Relaxed structures: Ti8Al3

One point defect at a time was put into Ti8Al3: Al vacancy (next to 12 Ti); Ti vacancy (site 1 of 4). The perfect cell has 33 atoms. Its lattice was held, and the atoms relaxed.

Ti8Al3 (C2/m), relaxed in r2SCAN:
{"group": "C2/m", "cell": {"a": 9.375, "b": 3.915, "c": 10.233, "beta": 103.51}, "sites": [["Al", "2a", 0, 0, 0], ["Al", "4i", 0.0907, 0, 0.6349], ["Ti", "4i", 0.0432, 0.5, 0.8171], ["Ti", "4i", 0.1379, 0.5, 0.4535], ["Ti", "4i", 0.1871, 0, 0.2705], ["Ti", "4i", 0.2281, 0.5, 0.0891]]}

Ti8Al3 (C2/m), relaxed in PBEsol:
{"group": "C2/m", "cell": {"a": 9.249, "b": 3.893, "c": 10.163, "beta": 103.79}, "sites": [["Al", "2a", 0, 0, 0], ["Al", "4i", 0.0907, 0, 0.6354], ["Ti", "4i", 0.0427, 0.5, 0.8174], ["Ti", "4i", 0.138, 0.5, 0.4535], ["Ti", "4i", 0.1861, 0, 0.2702], ["Ti", "4i", 0.2281, 0.5, 0.089]]}

Ti8Al3 (C2/m), relaxed in r2SCAN+rVV10:
{"group": "C2/m", "cell": {"a": 9.354, "b": 3.906, "c": 10.212, "beta": 103.52}, "sites": [["Al", "2a", 0, 0, 0], ["Al", "4i", 0.0907, 0, 0.6349], ["Ti", "4i", 0.0432, 0.5, 0.817], ["Ti", "4i", 0.1378, 0.5, 0.4535], ["Ti", "4i", 0.187, 0, 0.2705], ["Ti", "4i", 0.2281, 0.5, 0.0891]]}

A neutral Al vacancy (next to 12 Ti) in Ti8Al3 (C2/m), 33-atom cell, relaxed in r2SCAN:
{"group": "C2/m", "cell": {"a": 9.375, "b": 11.745, "c": 10.233, "beta": 103.51}, "sites": [["Al", "4g", 0, 0.3309, 0], ["Al", "4i", 0.0914, 0, 0.6369], ["Al", "8j", 0.0903, 0.3322, 0.6354], ["Ti", "4i", 0.0433, 0.5, 0.8198], ["Ti", "4i", 0.1364, 0.5, 0.4549], ["Ti", "4i", 0.1905, 0, 0.2739], ["Ti", "4i", 0.2223, 0.5, 0.0887], ["Ti", "8j", 0.0447, 0.1684, 0.8157], ["Ti", "8j", 0.1386, 0.1654, 0.4526], ["Ti", "8j", 0.185, 0.3325, 0.2696], ["Ti", "8j", 0.231, 0.1688, 0.091]]}

A neutral Al vacancy (next to 12 Ti) in Ti8Al3 (C2/m), 33-atom cell, relaxed in PBEsol:
{"group": "C2/m", "cell": {"a": 9.249, "b": 11.679, "c": 10.163, "beta": 103.79}, "sites": [["Al", "4g", 0, 0.3313, 0], ["Al", "4i", 0.0912, 0, 0.6373], ["Al", "8j", 0.0901, 0.3321, 0.6361], ["Ti", "4i", 0.0426, 0.5, 0.8199], ["Ti", "4i", 0.1365, 0.5, 0.455], ["Ti", "4i", 0.1891, 0, 0.2727], ["Ti", "4i", 0.2235, 0.5, 0.0885], ["Ti", "8j", 0.044, 0.1677, 0.8172], ["Ti", "8j", 0.1387, 0.1655, 0.4523], ["Ti", "8j", 0.1846, 0.3326, 0.2692], ["Ti", "8j", 0.2302, 0.1686, 0.0904]]}

A neutral Al vacancy (next to 12 Ti) in Ti8Al3 (C2/m), 33-atom cell, relaxed in r2SCAN+rVV10:
{"group": "C2/m", "cell": {"a": 9.354, "b": 11.717, "c": 10.212, "beta": 103.52}, "sites": [["Al", "4g", 0, 0.331, 0], ["Al", "4i", 0.0913, 0, 0.6369], ["Al", "8j", 0.0903, 0.3321, 0.6354], ["Ti", "4i", 0.0433, 0.5, 0.8197], ["Ti", "4i", 0.1363, 0.5, 0.455], ["Ti", "4i", 0.1904, 0, 0.2737], ["Ti", "4i", 0.2228, 0.5, 0.0886], ["Ti", "8j", 0.0446, 0.1682, 0.816], ["Ti", "8j", 0.1386, 0.1654, 0.4526], ["Ti", "8j", 0.185, 0.3325, 0.2695], ["Ti", "8j", 0.2307, 0.1687, 0.0909]]}

A neutral Ti vacancy (site 1 of 4) in Ti8Al3 (C2/m), 33-atom cell, relaxed in r2SCAN:
32
Lattice="-4.6876 -5.8725 -0.012 -4.6876 5.8725 -0.012 2.4162 0 -9.9438" pbc="T T T"
Al -2.296 -1.975 -9.939
Al -2.296 1.975 -9.939
Ti -0.421 0 -9.072
Ti -5.05 -1.94 -9.017
Ti -5.05 1.94 -9.017
Ti -3.127 -3.925 -8.118
Ti -3.14 0 -8.109
Ti -3.127 3.925 -8.118
Ti -1.176 -1.941 -7.273
Ti -1.176 1.941 -7.273
Al -3.962 -1.988 -6.309
Al 0.651 0 -6.294
Al -3.962 1.988 -6.309
Ti -2.032 -3.906 -5.48
Ti -2.032 3.906 -5.48
Ti -2.073 0 -5.436
Ti -4.873 -3.902 -4.538
Ti -4.844 0 -4.529
Ti -4.873 3.902 -4.538
Al -7.638 0 -3.667
Al -2.943 -1.971 -3.643
Al -2.943 1.971 -3.643
Ti -5.789 -1.954 -2.744
Ti -1.099 0 -2.716
Ti -5.789 1.954 -2.744
Ti -3.844 0 -1.863
Ti -3.833 -3.923 -1.82
Ti -3.833 3.923 -1.82
Ti -1.929 -1.968 -0.881
Ti -6.607 0 -0.907
Ti -1.929 1.968 -0.881
Al -0.024 0 -0.032

A neutral Ti vacancy (site 1 of 4) in Ti8Al3 (C2/m), 33-atom cell, relaxed in PBEsol:
32
Lattice="-4.6247 -5.8395 0.0032 -4.6247 5.8395 0.0032 2.4158 0 -9.8716" pbc="T T T"
Al -2.233 -1.966 -9.855
Al -2.233 1.966 -9.855
Ti -0.378 0 -8.998
Ti -4.954 -1.924 -8.929
Ti -4.954 1.924 -8.929
Ti -3.057 -3.897 -8.043
Ti -3.067 0 -8.047
Ti -3.057 3.897 -8.043
Ti -1.14 -1.928 -7.213
Ti -1.14 1.928 -7.213
Al -3.895 -1.961 -6.253
Al 0.672 0 -6.256
Al -3.895 1.961 -6.253
Ti -1.986 -3.894 -5.434
Ti -2.025 0 -5.383
Ti -1.986 3.894 -5.434
Ti -4.794 -3.877 -4.49
Ti -4.776 0 -4.469
Ti -4.794 3.877 -4.49
Al -2.891 -1.96 -3.601
Al -7.525 0 -3.61
Al -2.891 1.96 -3.601
Ti -5.696 -1.95 -2.693
Ti -1.063 0 -2.69
Ti -5.696 1.95 -2.693
Ti -3.78 -3.903 -1.791
Ti -3.793 0 -1.831
Ti -3.78 3.903 -1.791
Ti -1.904 -1.952 -0.864
Ti -6.516 0 -0.882
Ti -1.904 1.952 -0.864
Al -0.022 0 -0.016

A neutral Ti vacancy (site 1 of 4) in Ti8Al3 (C2/m), 33-atom cell, relaxed in r2SCAN+rVV10:
32
Lattice="-4.6769 -5.8583 -0.0113 -4.6769 5.8583 -0.0113 2.412 0 -9.9233" pbc="T T T"
Al -2.29 -1.971 -9.917
Al -2.29 1.971 -9.917
Ti -0.418 0 -9.053
Ti -5.038 -1.933 -8.996
Ti -5.038 1.933 -8.996
Ti -3.117 -3.918 -8.1
Ti -3.134 0 -8.091
Ti -3.117 3.918 -8.1
Ti -1.173 -1.935 -7.258
Ti -1.173 1.935 -7.258
Al -3.953 -1.982 -6.296
Al 0.652 0 -6.281
Al -3.953 1.982 -6.296
Ti -2.026 -3.9 -5.471
Ti -2.026 3.9 -5.471
Ti -2.067 0 -5.425
Ti -4.861 -3.893 -4.528
Ti -4.834 0 -4.52
Ti -4.861 3.893 -4.528
Al -7.62 0 -3.658
Al -2.936 -1.967 -3.636
Al -2.936 1.967 -3.636
Ti -5.775 -1.95 -2.736
Ti -1.095 0 -2.711
Ti -5.775 1.95 -2.736
Ti -3.836 0 -1.858
Ti -3.824 -3.913 -1.816
Ti -3.824 3.913 -1.816
Ti -1.926 -1.963 -0.878
Ti -6.592 0 -0.906
Ti -1.926 1.963 -0.878
Al -0.023 0 -0.03
